Magnetic moments of LuFeO3 (Cc)

The starting structure is Materials Project mp-1193395.

Method
VASP relaxed the atoms and the lattice in PBE+U, with PBE PAW potentials (O, Fe_pv, Lu_3), a 520 eV cutoff, Gaussian smearing of 0.05 eV, U = 5.3 eV on Fe d and 4×4×2 k-points along the computed cell's own vectors. r2SCAN was run once at that geometry, with no U, from the same starting spins. The spins are collinear and spin–orbit coupling is left out, so no moment has an orbital part. An atom's moment is the part within a sphere round it, so the atoms' moments needn't add up to the cell's. In a test, such moments on V to Ni lay typically 0.2 to 0.4 μB from measured ordered moments. In a test, a search of spin orders like the one below ended with antiparallel spins for three in four known antiferromagnets, and with parallel ones for seven in eight ferromagnets.

Computing times, on virtual CPUs of a shared Intel Xeon server
Method | k-points | Work | Runs | Total CPU time
PBE+U (VASP) | 4×4×2 | 1 cell of 30 atoms, relaxed | 6 | 3.7 h
r2SCAN (VASP) | 4×4×2 | 1 cell of 30 atoms, fixed geometry | 1 | 2.3 h
A total includes any relaxation, mostly from another method's geometry, and further runs for band edges, spin states, other properties or references, whose cells and meshes can differ.

The relaxed crystal lies within 0.1 Å of the higher symmetry P63cm. In a test of crystals so near a higher symmetry, about one in twenty had stopped over 1 meV per atom short of its minimum. With the Lu_3 pseudopotential, Lu's bonds to O and F come out up to about 1% shorter than in all-electron runs with the same functional, and volumes up to 4% smaller. The PBE+U formation energy is against the pure elements, each relaxed by the same method but with no U on Fe. It includes the fitted corrections of Wang et al. (2021) that the Materials Project uses: −0.687 eV for each O and −2.256 eV for each Fe. In a test on known compounds, such values lay typically 0.05 eV per atom from measured enthalpies, and over 0.18 in one case of ten. It doesn't show whether the crystal is stable against other compounds.

Structure
The crystal is monoclinic (Cc). Its 30-atom cell in POSCAR format:
LuFeO3
1.0
6.0032 0 0
-3.0016 5.1996 -0.003
0 -0.0068 11.7247
O Fe Lu
18 6 6
Direct
0.0003 0.3055 0.8325
0.3064 0.0003 0.8324
0.6948 0.6947 0.8317
0.9999 0.6947 0.3317
0.6939 0.0003 0.3324
0.3052 0.3055 0.3325
0.0004 0.6385 0.6641
0.6391 0.0001 0.6636
0.3611 0.3607 0.6637
0.9997 0.3607 0.1637
0.361 0.0001 0.1636
0.6381 0.6385 0.1641
0.9999 0.9975 0.5243
0.9977 0.9975 0.0243
0.3357 0.6668 0.9775
0.667 0.336 0.9776
0.669 0.336 0.4776
0.3311 0.6668 0.4775
0.0001 0.3338 0.9988
0.334 0.0002 0.9988
0.666 0.6661 0.9986
0.0001 0.6661 0.4986
0.6662 0.0002 0.4988
0.3337 0.3338 0.4988
0 0.9991 0.724
0.999 0.9991 0.224
0.3337 0.6666 0.7663
0.6675 0.3341 0.7663
0.6667 0.3341 0.2663
0.3329 0.6666 0.2663

Spin moments in μB, in the same order of atoms:
PBE+U: 0.10 0.10 −0.09 0.09 −0.10 −0.10 0.10 −0.11 −0.11 0.11 0.11 −0.10 −0.08 0.08 0.09 0.09 −0.09 −0.09 4.26 4.26 −4.21 4.21 −4.26 −4.26 0.00 0.00 0.00 0.00 0.00 0.00
r2SCAN: 0.12 0.12 −0.10 0.10 −0.12 −0.12 0.12 −0.13 −0.13 0.13 0.13 −0.12 −0.11 0.11 0.12 0.12 −0.12 −0.12 4.05 4.04 −3.96 3.96 −4.05 −4.05 0.00 −0.01 0.00 0.00 0.00 0.00

Results
Net spin moment of the 30-atom cell: PBE+U gives 0.00 μB, r2SCAN gives 0.00 μB
Formation energy: PBE+U gives −2.935 eV/atom
Volume: PBE+U gives 12.20 Å³ per atom

In PBE+U the state given has antiparallel spins that cancel, and a gap at the computed k-points. Its spins started with sizes of 5 μB on Fe. The crystal was first relaxed from a start with parallel spins, and two other patterns of signs were then tried at that geometry. The lower lay 120 meV per atom of Fe below the first state, so it was relaxed in its turn and is the one given. The first had parallel spins, with a net moment of 30.00 μB for this cell. An order that wasn't tried may lie lower. The relaxation kept the symmetry of the atoms and their starting spins. Any distortions of under 0.02 Å were then averaged out. The crystal started in the space group P63cm and ended in Cc. That change may belong to this one state at 0 K, and need not be seen in a sample.